Relaxed structures: LiTi3Se6

Biaxial strain was applied to LiTi3Se6 in the (0001) plane. Positive strain is tensile. Indices refer to the conventional cell of the ordered crystal (P-3m1). The atoms and the rest of the lattice relaxed, so that the only stress is the imposed one.

LiTi3Se6 (P-3m1), -1.2% biaxial strain in the (0001) plane, relaxed in PBE+D3(BJ) (VASP):
{"group": "P-3m1", "cell": {"a": 3.472, "c": 18.227}, "sites": [["Li", "1b", 0, 0, 0.5], ["Se", "2d", "1/3", "2/3", 0.2372], ["Se", "2d", "1/3", "2/3", 0.5902], ["Se", "2d", "1/3", "2/3", 0.9145], ["Ti", "1a", 0, 0, 0], ["Ti", "2c", 0, 0, 0.3212]]}

LiTi3Se6 (P-3m1), +1.2% biaxial strain in the (0001) plane, relaxed in PBE+D3(BJ) (VASP):
{"group": "P-3m1", "cell": {"a": 3.556, "c": 18.0}, "sites": [["Li", "1b", 0, 0, 0.5], ["Se", "2d", "1/3", "2/3", 0.2385], ["Se", "2d", "1/3", "2/3", 0.59], ["Se", "2d", "1/3", "2/3", 0.9153], ["Ti", "1a", 0, 0, 0], ["Ti", "2c", 0, 0, 0.3216]]}

LiTi3Se6 (P-3m1), +2.4% biaxial strain in the (0001) plane, relaxed in PBE+D3(BJ) (VASP):
{"group": "P-3m1", "cell": {"a": 3.598, "c": 17.892}, "sites": [["Li", "1b", 0, 0, 0.5], ["Se", "2d", "1/3", "2/3", 0.2392], ["Se", "2d", "1/3", "2/3", 0.59], ["Se", "2d", "1/3", "2/3", 0.9157], ["Ti", "1a", 0, 0, 0], ["Ti", "2c", 0, 0, 0.3217]]}

LiTi3Se6 (P-3m1), +2.4% biaxial strain in the (0001) plane, other dimensions held, relaxed in PBE+D3(BJ) (VASP):
{"group": "P-3m1", "cell": {"a": 3.598, "c": 18.104}, "sites": [["Li", "1b", 0, 0, 0.5], ["Se", "2d", "1/3", "2/3", 0.2407], ["Se", "2d", "1/3", "2/3", 0.59], ["Se", "2d", "1/3", "2/3", 0.9165], ["Ti", "1a", 0, 0, 0], ["Ti", "2c", 0, 0, 0.3225]]}
